Relaxed structures: Sr2Pd3CuBi4

In Sr2Pd3CuBi4, every Cu atom was replaced by Cd or Au. Each began in the structure of Sr2Pd3CuBi4, and the atoms and the lattice relaxed within its symmetry.

Sr2Pd3CdBi4 (P-4m2), unstable to distortion according to a learned potential, relaxed in PBEsol:
{"group": "P-4m2", "cell": {"a": 4.737, "c": 11.55}, "sites": [["Bi", "1c", 0.5, 0.5, 0.5], ["Bi", "1d", 0, 0, 0.5], ["Bi", "2g", 0, 0.5, 0.8589], ["Cd", "1b", 0.5, 0.5, 0], ["Pd", "1a", 0, 0, 0], ["Pd", "2g", 0, 0.5, 0.6274], ["Sr", "2g", 0, 0.5, 0.2512]]}

Sr2Pd3CdBi4 (P-4m2), unstable to distortion according to a learned potential, relaxed in HSE06:
{"group": "P-4m2", "cell": {"a": 4.741, "c": 11.789}, "sites": [["Bi", "1c", 0.5, 0.5, 0.5], ["Bi", "1d", 0, 0, 0.5], ["Bi", "2g", 0, 0.5, 0.8579], ["Cd", "1b", 0.5, 0.5, 0], ["Pd", "1a", 0, 0, 0], ["Pd", "2g", 0, 0.5, 0.6284], ["Sr", "2g", 0, 0.5, 0.2509]]}

Sr2Pd3CdBi4 (P-4m2), unstable to distortion according to a learned potential, relaxed in HISS:
{"group": "P-4m2", "cell": {"a": 4.702, "c": 11.891}, "sites": [["Bi", "1c", 0.5, 0.5, 0.5], ["Bi", "1d", 0, 0, 0.5], ["Bi", "2g", 0, 0.5, 0.858], ["Cd", "1b", 0.5, 0.5, 0], ["Pd", "1a", 0, 0, 0], ["Pd", "2g", 0, 0.5, 0.6301], ["Sr", "2g", 0, 0.5, 0.2496]]}

Sr2Pd3AuBi4 (P-4m2), unstable to distortion according to a learned potential, relaxed in PBEsol:
{"group": "P-4m2", "cell": {"a": 4.808, "c": 11.03}, "sites": [["Au", "1b", 0.5, 0.5, 0], ["Bi", "1c", 0.5, 0.5, 0.5], ["Bi", "1d", 0, 0, 0.5], ["Bi", "2g", 0, 0.5, 0.8672], ["Pd", "1a", 0, 0, 0], ["Pd", "2g", 0, 0.5, 0.6255], ["Sr", "2g", 0, 0.5, 0.2368]]}

Sr2Pd3AuBi4 (P-4m2), unstable to distortion according to a learned potential, relaxed in HSE06:
{"group": "P-4m2", "cell": {"a": 4.822, "c": 11.197}, "sites": [["Au", "1b", 0.5, 0.5, 0], ["Bi", "1c", 0.5, 0.5, 0.5], ["Bi", "1d", 0, 0, 0.5], ["Bi", "2g", 0, 0.5, 0.8666], ["Pd", "1a", 0, 0, 0], ["Pd", "2g", 0, 0.5, 0.6261], ["Sr", "2g", 0, 0.5, 0.2367]]}

Sr2Pd3AuBi4 (P-4m2), unstable to distortion according to a learned potential, relaxed in HISS:
{"group": "P-4m2", "cell": {"a": 4.793, "c": 11.251}, "sites": [["Au", "1b", 0.5, 0.5, 0], ["Bi", "1c", 0.5, 0.5, 0.5], ["Bi", "1d", 0, 0, 0.5], ["Bi", "2g", 0, 0.5, 0.8665], ["Pd", "1a", 0, 0, 0], ["Pd", "2g", 0, 0.5, 0.6272], ["Sr", "2g", 0, 0.5, 0.2361]]}
